Crystal record: LiAlVP3 (Ama2)

The starting structure is that of LiTi2N3 (Cmcm), with N replaced by P and Ti replaced by equal parts of Al and V in one ordered arrangement.

Method
We optimised the atoms and lattice with plane-wave PBEsol in our DFT code, keeping the symmetry. We then ran SCAN (VASP) on the result. For comparison we relaxed it with the machine-learned potential PET-MAD-S 1.6.

Computing times, on virtual CPUs of a shared Intel Xeon (Granite Rapids) server
Method | k-points | One run
PBEsol (our DFT code) | 7×5×5 | 85 s on 1 CPU
SCAN (VASP) | 7×5×5 | not given
PET-MAD-S 1.6 | n/a | under 1 s on 1 CPU
One run is the wall time to compute the 12-atom cell from scratch, at fixed geometry with those k-points, plus any analysis of its bands, orbitals and charges, which differs between methods.

A machine-learned potential finds that this structure, once disturbed, distorts and gains at least 68 meV per atom. The density of states is a broadened average over interpolated bands, and can be 20% or more from the value at the Fermi level itself. The formation energy's elemental references include orthorhombic P.

Properties
Method | Formation energy (eV/atom) | Volume per atom (Å³) | Density of states within 0.4 eV of E_F (states/eV per atom)
PBEsol | −0.266 | 18.20 | 0.40
PET-MAD-S 1.6 | −0.358 | 18.69 | n/a
SCAN | n/a | n/a | 0.35

It has no band gap in PBEsol, and the states at the Fermi level are mainly P p and V d.

Stability
At 0 K, PET-MAD-S 1.6 finds a vibration that is very soft or unstable.

Structure
Orthorhombic, Ama2 (No. 40), with a = 4.757 Å, b = 7.019 Å, c = 13.083 Å
Li 4b (1/4, 0.373, 0.0049)
Al 4b (1/4, 0.369, 0.3384)
P 4b (1/4, 0.186, 0.1766), 4b (1/4, 0.208, 0.8198), 4b (1/4, 0.232, 0.5026)
V 4b (3/4, 0.139, 0.1576)